Relaxed structures: Pb3HfNb2O9

Biaxial strain was applied to Pb3HfNb2O9 in the (001) plane. Positive strain is tensile. The atoms and the rest of the lattice relaxed, so that the only stress is the imposed one.

Pb3HfNb2O9 (Cmmm), relaxed in LDA (VASP):
{"group": "Cmmm", "cell": {"a": 5.723, "b": 17.182, "c": 4.044}, "sites": [["Hf", "2c", 0, 0.5, 0.5], ["Nb", "4j", 0, 0.1692, 0.5], ["O", "2b", 0, 0.5, 0], ["O", "4f", 0.25, 0.25, 0.5], ["O", "4i", 0, 0.166, 0], ["O", "8q", 0.2494, 0.4151, 0.5], ["Pb", "2a", 0, 0, 0], ["Pb", "4i", 0, 0.3388, 0]]}

Pb3HfNb2O9 (Cmmm), relaxed in WC (SIESTA):
{"group": "Cmmm", "cell": {"a": 5.774, "b": 17.271, "c": 4.075}, "sites": [["Hf", "2c", 0, 0.5, 0.5], ["Nb", "4j", 0, 0.1692, 0.5], ["O", "2b", 0, 0.5, 0], ["O", "4f", 0.25, 0.25, 0.5], ["O", "4i", 0, 0.1677, 0], ["O", "8q", 0.2482, 0.0855, 0.5], ["Pb", "2a", 0, 0, 0], ["Pb", "4i", 0, 0.3359, 0]]}

Pb3HfNb2O9 (Cmmm), -1% biaxial strain in the (001) plane, relaxed in r2SCAN (VASP):
{"group": "Cmmm", "cell": {"a": 5.721, "b": 17.11, "c": 4.106}, "sites": [["Hf", "2c", 0, 0.5, 0.5], ["Nb", "4j", 0, 0.1691, 0.5], ["O", "2b", 0, 0.5, 0], ["O", "4f", 0.25, 0.25, 0.5], ["O", "4i", 0, 0.1673, 0], ["O", "8q", 0.2487, 0.0852, 0.5], ["Pb", "2a", 0, 0, 0], ["Pb", "4i", 0, 0.3361, 0]]}

Pb3HfNb2O9 (Cmmm), -1% biaxial strain in the (001) plane, relaxed in WC (SIESTA):
{"group": "Cmmm", "cell": {"a": 5.716, "b": 17.098, "c": 4.102}, "sites": [["Hf", "2c", 0, 0.5, 0.5], ["Nb", "4j", 0, 0.169, 0.5], ["O", "2b", 0, 0.5, 0], ["O", "4f", 0.25, 0.25, 0.5], ["O", "4i", 0, 0.1676, 0], ["O", "8q", 0.2481, 0.0854, 0.5], ["Pb", "2a", 0, 0, 0], ["Pb", "4i", 0, 0.3356, 0]]}

Pb3HfNb2O9 (Cmmm), -0.5% biaxial strain in the (001) plane, relaxed in r2SCAN (VASP):
{"group": "Cmmm", "cell": {"a": 5.75, "b": 17.196, "c": 4.092}, "sites": [["Hf", "2c", 0, 0.5, 0.5], ["Nb", "4j", 0, 0.1693, 0.5], ["O", "2b", 0, 0.5, 0], ["O", "4f", 0.25, 0.25, 0.5], ["O", "4i", 0, 0.1673, 0], ["O", "8q", 0.2488, 0.0853, 0.5], ["Pb", "2a", 0, 0, 0], ["Pb", "4i", 0, 0.3363, 0]]}

Pb3HfNb2O9 (Cmmm), -0.5% biaxial strain in the (001) plane, relaxed in PBEsol (Quantum ESPRESSO):
{"group": "Cmmm", "cell": {"a": 5.725, "b": 17.135, "c": 4.076}, "sites": [["Hf", "2c", 0, 0.5, 0.5], ["Nb", "4j", 0, 0.1693, 0.5], ["O", "2b", 0, 0.5, 0], ["O", "4f", 0.25, 0.25, 0.5], ["O", "4i", 0, 0.1677, 0], ["O", "8q", 0.248, 0.0856, 0.5], ["Pb", "2a", 0, 0, 0], ["Pb", "4i", 0, 0.3361, 0]]}

Pb3HfNb2O9 (Cmmm), -0.5% biaxial strain in the (001) plane, relaxed in WC (SIESTA):
{"group": "Cmmm", "cell": {"a": 5.745, "b": 17.185, "c": 4.088}, "sites": [["Hf", "2c", 0, 0.5, 0.5], ["Nb", "4j", 0, 0.1691, 0.5], ["O", "2b", 0, 0.5, 0], ["O", "4f", 0.25, 0.25, 0.5], ["O", "4i", 0, 0.1676, 0], ["O", "8q", 0.2481, 0.0854, 0.5], ["Pb", "2a", 0, 0, 0], ["Pb", "4i", 0, 0.3357, 0]]}

Pb3HfNb2O9 (Cmmm), +0.5% biaxial strain in the (001) plane, relaxed in r2SCAN (VASP):
{"group": "Cmmm", "cell": {"a": 5.808, "b": 17.369, "c": 4.065}, "sites": [["Hf", "2c", 0, 0.5, 0.5], ["Nb", "4j", 0, 0.1696, 0.5], ["O", "2b", 0, 0.5, 0], ["O", "4f", 0.25, 0.25, 0.5], ["O", "4i", 0, 0.1675, 0], ["O", "8q", 0.2491, 0.0853, 0.5], ["Pb", "2a", 0, 0, 0], ["Pb", "4i", 0, 0.3369, 0]]}

Pb3HfNb2O9 (Cmmm), +0.5% biaxial strain in the (001) plane, relaxed in PBEsol (Quantum ESPRESSO):
{"group": "Cmmm", "cell": {"a": 5.783, "b": 17.307, "c": 4.05}, "sites": [["Hf", "2c", 0, 0.5, 0.5], ["Nb", "4j", 0, 0.1695, 0.5], ["O", "2b", 0, 0.5, 0], ["O", "4f", 0.25, 0.25, 0.5], ["O", "4i", 0, 0.1678, 0], ["O", "8q", 0.2481, 0.0857, 0.5], ["Pb", "2a", 0, 0, 0], ["Pb", "4i", 0, 0.3365, 0]]}

Pb3HfNb2O9 (Cmmm), +0.5% biaxial strain in the (001) plane, relaxed in WC (SIESTA):
{"group": "Cmmm", "cell": {"a": 5.802, "b": 17.357, "c": 4.063}, "sites": [["Hf", "2c", 0, 0.5, 0.5], ["Nb", "4j", 0, 0.1694, 0.5], ["O", "2b", 0, 0.5, 0], ["O", "4f", 0.25, 0.25, 0.5], ["O", "4i", 0, 0.1678, 0], ["O", "8q", 0.2483, 0.0855, 0.5], ["Pb", "2a", 0, 0, 0], ["Pb", "4i", 0, 0.3361, 0]]}

Pb3HfNb2O9 (Cmmm), +1% biaxial strain in the (001) plane, relaxed in r2SCAN (VASP):
{"group": "Cmmm", "cell": {"a": 5.837, "b": 17.455, "c": 4.052}, "sites": [["Hf", "2c", 0, 0.5, 0.5], ["Nb", "4j", 0, 0.1698, 0.5], ["O", "2b", 0, 0.5, 0], ["O", "4f", 0.25, 0.25, 0.5], ["O", "4i", 0, 0.1676, 0], ["O", "8q", 0.2493, 0.0854, 0.5], ["Pb", "2a", 0, 0, 0], ["Pb", "4i", 0, 0.3373, 0]]}

Pb3HfNb2O9 (Cmmm), +1% biaxial strain in the (001) plane, relaxed in PBEsol (Quantum ESPRESSO):
{"group": "Cmmm", "cell": {"a": 5.812, "b": 17.393, "c": 4.038}, "sites": [["Hf", "2c", 0, 0.5, 0.5], ["Nb", "4j", 0, 0.1697, 0.5], ["O", "2b", 0, 0.5, 0], ["O", "4f", 0.25, 0.25, 0.5], ["O", "4i", 0, 0.1679, 0], ["O", "8q", 0.2483, 0.0858, 0.5], ["Pb", "2a", 0, 0, 0], ["Pb", "4i", 0, 0.3369, 0]]}

Pb3HfNb2O9 (Cmmm), +1% biaxial strain in the (001) plane, relaxed in LDA (VASP):
{"group": "Cmmm", "cell": {"a": 5.78, "b": 17.355, "c": 4.022}, "sites": [["Hf", "2c", 0, 0.5, 0.5], ["Nb", "4j", 0, 0.1696, 0.5], ["O", "2b", 0, 0.5, 0], ["O", "4f", 0.25, 0.25, 0.5], ["O", "4i", 0, 0.166, 0], ["O", "8q", 0.2491, 0.415, 0.5], ["Pb", "2a", 0, 0, 0], ["Pb", "4i", 0, 0.3397, 0]]}

Pb3HfNb2O9 (Cmmm), +1% biaxial strain in the (001) plane, relaxed in WC (SIESTA):
{"group": "Cmmm", "cell": {"a": 5.831, "b": 17.444, "c": 4.051}, "sites": [["Hf", "2c", 0, 0.5, 0.5], ["Nb", "4j", 0, 0.1695, 0.5], ["O", "2b", 0, 0.5, 0], ["O", "4f", 0.25, 0.25, 0.5], ["O", "4i", 0, 0.1678, 0], ["O", "8q", 0.2484, 0.0856, 0.5], ["Pb", "2a", 0, 0, 0], ["Pb", "4i", 0, 0.3363, 0]]}

Pb3HfNb2O9 (Cmmm), +1% biaxial strain in the (001) plane, other dimensions held, relaxed in r2SCAN (VASP):
{"group": "Cmmm", "cell": {"a": 5.837, "b": 17.455, "c": 4.078}, "sites": [["Hf", "2c", 0, 0.5, 0.5], ["Nb", "4j", 0, 0.1698, 0.5], ["O", "2b", 0, 0.5, 0], ["O", "4f", 0.25, 0.25, 0.5], ["O", "4i", 0, 0.1676, 0], ["O", "8q", 0.2492, 0.0854, 0.5], ["Pb", "2a", 0, 0, 0], ["Pb", "4i", 0, 0.3372, 0]]}

Pb3HfNb2O9 (Cmmm), +1% biaxial strain in the (001) plane, other dimensions held, relaxed in PBEsol (Quantum ESPRESSO):
{"group": "Cmmm", "cell": {"a": 5.812, "b": 17.393, "c": 4.063}, "sites": [["Hf", "2c", 0, 0.5, 0.5], ["Nb", "4j", 0, 0.1697, 0.5], ["O", "2b", 0, 0.5, 0], ["O", "4f", 0.25, 0.25, 0.5], ["O", "4i", 0, 0.1679, 0], ["O", "8q", 0.2482, 0.0858, 0.5], ["Pb", "2a", 0, 0, 0], ["Pb", "4i", 0, 0.3369, 0]]}

Pb3HfNb2O9 (Cmmm), +1% biaxial strain in the (001) plane, other dimensions held, relaxed in WC (SIESTA):
{"group": "Cmmm", "cell": {"a": 5.831, "b": 17.444, "c": 4.075}, "sites": [["Hf", "2c", 0, 0.5, 0.5], ["Nb", "4j", 0, 0.1694, 0.5], ["O", "2b", 0, 0.5, 0], ["O", "4f", 0.25, 0.25, 0.5], ["O", "4i", 0, 0.1678, 0], ["O", "8q", 0.2484, 0.0855, 0.5], ["Pb", "2a", 0, 0, 0], ["Pb", "4i", 0, 0.3363, 0]]}
